Relaxed structures: AlAs

In AlAs, one As atom in 27 was replaced by Cl, Br or Bi. All runs used one cell of 54 atoms, in which the atoms and the lattice relaxed.

AlAs (F-43m), relaxed in r2SCAN+D3(BJ)-ATM (our DFT code):
{"group": "F-43m", "cell": {"a": 5.66}, "sites": [["Al", "4a", 0, 0, 0], ["As", "4d", 0.25, 0.25, 0.75]]}

AlAs (F-43m), relaxed in rev-vdW-DF2 (CP2K):
{"group": "F-43m", "cell": {"a": 5.733}, "sites": [["Al", "4a", 0, 0, 0], ["As", "4d", 0.25, 0.25, 0.75]]}

Cl substituting for As in AlAs (F-43m), 1 in 27, relaxed in r2SCAN (our DFT code):
{"group": "F-43m", "cell": {"a": 17.046}, "sites": [["Al", "4a", 0, 0, 0], ["Al", "16e", 0.1598, 0.1598, 0.6598], ["Al", "16e", 0.1666, 0.1666, 0.3334], ["Al", "24f", 0, 0, 0.3339], ["Al", "48h", 0.0007, 0.1668, 0.1668], ["As", "16e", 0.0833, 0.0833, 0.0833], ["As", "16e", 0.0834, 0.0834, 0.4166], ["As", "24g", 0.0836, 0.25, 0.25], ["As", "48h", 0.0829, 0.0829, 0.751], ["Cl", "4d", 0.25, 0.25, 0.75]]}

Cl substituting for As in AlAs (F-43m), 1 in 27, relaxed in PBEsol (our DFT code):
{"group": "F-43m", "cell": {"a": 17.035}, "sites": [["Al", "4a", 0, 0, 0], ["Al", "16e", 0.1605, 0.1605, 0.6605], ["Al", "16e", 0.1666, 0.1666, 0.3334], ["Al", "24f", 0, 0, 0.3339], ["Al", "48h", 0.0008, 0.1668, 0.1668], ["As", "16e", 0.0832, 0.0832, 0.0832], ["As", "16e", 0.0834, 0.0834, 0.4166], ["As", "24g", 0.0836, 0.25, 0.25], ["As", "48h", 0.0829, 0.0829, 0.7511], ["Cl", "4d", 0.25, 0.25, 0.75]]}

Cl substituting for As in AlAs (F-43m), 1 in 27, relaxed in HSE06 (VASP):
{"group": "F-43m", "cell": {"a": 17.045}, "sites": [["Al", "4a", 0, 0, 0], ["Al", "16e", 0.1603, 0.1603, 0.6603], ["Al", "16e", 0.1666, 0.1666, 0.3334], ["Al", "24f", 0, 0, 0.3339], ["Al", "48h", 0.0007, 0.1668, 0.1668], ["As", "16e", 0.0833, 0.0833, 0.0833], ["As", "16e", 0.0834, 0.0834, 0.4166], ["As", "24g", 0.0836, 0.25, 0.25], ["As", "48h", 0.0829, 0.0829, 0.7509], ["Cl", "4d", 0.25, 0.25, 0.75]]}

Cl substituting for As in AlAs (F-43m), 1 in 27, relaxed in rev-vdW-DF2 (CP2K):
{"group": "F-43m", "cell": {"a": 17.219}, "sites": [["Al", "4a", 0, 0, 0], ["Al", "16e", 0.1608, 0.1608, 0.6608], ["Al", "16e", 0.1665, 0.1665, 0.3335], ["Al", "24f", 0, 0, 0.3338], ["Al", "48h", 0.0007, 0.1668, 0.1668], ["As", "16e", 0.0833, 0.0833, 0.0833], ["As", "16e", 0.0834, 0.0834, 0.4166], ["As", "24g", 0.0837, 0.25, 0.25], ["As", "48h", 0.0828, 0.0828, 0.751], ["Cl", "4d", 0.25, 0.25, 0.75]]}

Br substituting for As in AlAs (F-43m), 1 in 27, relaxed in r2SCAN (our DFT code):
{"group": "F-43m", "cell": {"a": 17.065}, "sites": [["Al", "4a", 0, 0, 0], ["Al", "16e", 0.1569, 0.1569, 0.6569], ["Al", "16e", 0.1666, 0.1666, 0.3334], ["Al", "24f", 0, 0, 0.334], ["Al", "48h", 0.0008, 0.1668, 0.1668], ["As", "16e", 0.0833, 0.0833, 0.0833], ["As", "16e", 0.0834, 0.0834, 0.4166], ["As", "24g", 0.0836, 0.25, 0.25], ["As", "48h", 0.0824, 0.0824, 0.7512], ["Br", "4d", 0.25, 0.25, 0.75]]}

Br substituting for As in AlAs (F-43m), 1 in 27, relaxed in PBEsol (our DFT code):
{"group": "F-43m", "cell": {"a": 17.05}, "sites": [["Al", "4a", 0, 0, 0], ["Al", "16e", 0.1575, 0.1575, 0.6575], ["Al", "16e", 0.1666, 0.1666, 0.3334], ["Al", "24f", 0, 0, 0.334], ["Al", "48h", 0.001, 0.1668, 0.1668], ["As", "16e", 0.0832, 0.0832, 0.0832], ["As", "16e", 0.0834, 0.0834, 0.4166], ["As", "24g", 0.0837, 0.25, 0.25], ["As", "48h", 0.0824, 0.0824, 0.7515], ["Br", "4d", 0.25, 0.25, 0.75]]}

Br substituting for As in AlAs (F-43m), 1 in 27, relaxed in HSE06 (VASP):
{"group": "F-43m", "cell": {"a": 17.065}, "sites": [["Al", "4a", 0, 0, 0], ["Al", "16e", 0.1578, 0.1578, 0.6578], ["Al", "16e", 0.1665, 0.1665, 0.3335], ["Al", "24f", 0, 0, 0.3339], ["Al", "48h", 0.0008, 0.1668, 0.1668], ["As", "16e", 0.0833, 0.0833, 0.0833], ["As", "16e", 0.0833, 0.0833, 0.4167], ["As", "24g", 0.0837, 0.25, 0.25], ["As", "48h", 0.0824, 0.0824, 0.7512], ["Br", "4d", 0.25, 0.25, 0.75]]}

Br substituting for As in AlAs (F-43m), 1 in 27, relaxed in rev-vdW-DF2 (CP2K):
{"group": "F-43m", "cell": {"a": 17.247}, "sites": [["Al", "4a", 0, 0, 0], ["Al", "16e", 0.1574, 0.1574, 0.6574], ["Al", "16e", 0.1665, 0.1665, 0.3335], ["Al", "24f", 0, 0, 0.3339], ["Al", "48h", 0.001, 0.1669, 0.1669], ["As", "16e", 0.0833, 0.0833, 0.0833], ["As", "16e", 0.0834, 0.0834, 0.4166], ["As", "24g", 0.0838, 0.25, 0.25], ["As", "48h", 0.0824, 0.0824, 0.7514], ["Br", "4d", 0.25, 0.25, 0.75]]}

Bi substituting for As in AlAs (F-43m), 1 in 27, relaxed in r2SCAN (our DFT code):
{"group": "F-43m", "cell": {"a": 17.108}, "sites": [["Al", "4a", 0, 0, 0], ["Al", "16e", 0.1609, 0.1609, 0.6609], ["Al", "16e", 0.1665, 0.1665, 0.3335], ["Al", "24f", 0, 0, 0.3332], ["Al", "48h", 0.0003, 0.1668, 0.1668], ["As", "16e", 0.0832, 0.0832, 0.4168], ["As", "16e", 0.0833, 0.0833, 0.0833], ["As", "24g", 0.0835, 0.25, 0.25], ["As", "48h", 0.0819, 0.0819, 0.7504], ["Bi", "4d", 0.25, 0.25, 0.75]]}

Bi substituting for As in AlAs (F-43m), 1 in 27, relaxed in PBEsol (our DFT code):
{"group": "F-43m", "cell": {"a": 17.097}, "sites": [["Al", "4a", 0, 0, 0], ["Al", "16e", 0.1608, 0.1608, 0.6608], ["Al", "16e", 0.1665, 0.1665, 0.3335], ["Al", "24f", 0, 0, 0.3332], ["Al", "48h", 0.0003, 0.1668, 0.1668], ["As", "16e", 0.0832, 0.0832, 0.4168], ["As", "16e", 0.0833, 0.0833, 0.0833], ["As", "24g", 0.0836, 0.25, 0.25], ["As", "48h", 0.0819, 0.0819, 0.7504], ["Bi", "4d", 0.25, 0.25, 0.75]]}

Bi substituting for As in AlAs (F-43m), 1 in 27, relaxed in r2SCAN+D3(BJ)-ATM (our DFT code):
{"group": "F-43m", "cell": {"a": 17.051}, "sites": [["Al", "4a", 0, 0, 0], ["Al", "16e", 0.1608, 0.1608, 0.6608], ["Al", "16e", 0.1665, 0.1665, 0.3335], ["Al", "24f", 0, 0, 0.3332], ["Al", "48h", 0.0003, 0.1668, 0.1668], ["As", "16e", 0.0832, 0.0832, 0.4168], ["As", "16e", 0.0833, 0.0833, 0.0833], ["As", "24g", 0.0835, 0.25, 0.25], ["As", "48h", 0.0819, 0.0819, 0.7504], ["Bi", "4d", 0.25, 0.25, 0.75]]}

Bi substituting for As in AlAs (F-43m), 1 in 27, relaxed in HSE06 (VASP):
{"group": "F-43m", "cell": {"a": 17.105}, "sites": [["Al", "4a", 0, 0, 0], ["Al", "16e", 0.161, 0.161, 0.661], ["Al", "16e", 0.1665, 0.1665, 0.3335], ["Al", "24f", 0, 0, 0.3332], ["Al", "48h", 0.0003, 0.1668, 0.1668], ["As", "16e", 0.0832, 0.0832, 0.4168], ["As", "16e", 0.0833, 0.0833, 0.0833], ["As", "24g", 0.0835, 0.25, 0.25], ["As", "48h", 0.082, 0.082, 0.7503], ["Bi", "4d", 0.25, 0.25, 0.75]]}

Bi substituting for As in AlAs (F-43m), 1 in 27, relaxed in rev-vdW-DF2 (CP2K):
{"group": "F-43m", "cell": {"a": 17.272}, "sites": [["Al", "4a", 0, 0, 0], ["Al", "16e", 0.161, 0.161, 0.661], ["Al", "16e", 0.1665, 0.1665, 0.3335], ["Al", "24f", 0, 0, 0.3331], ["Al", "48h", 0.0003, 0.1668, 0.1668], ["As", "16e", 0.0832, 0.0832, 0.4168], ["As", "16e", 0.0834, 0.0834, 0.0834], ["As", "24g", 0.0836, 0.25, 0.25], ["As", "48h", 0.082, 0.082, 0.7503], ["Bi", "4d", 0.25, 0.25, 0.75]]}
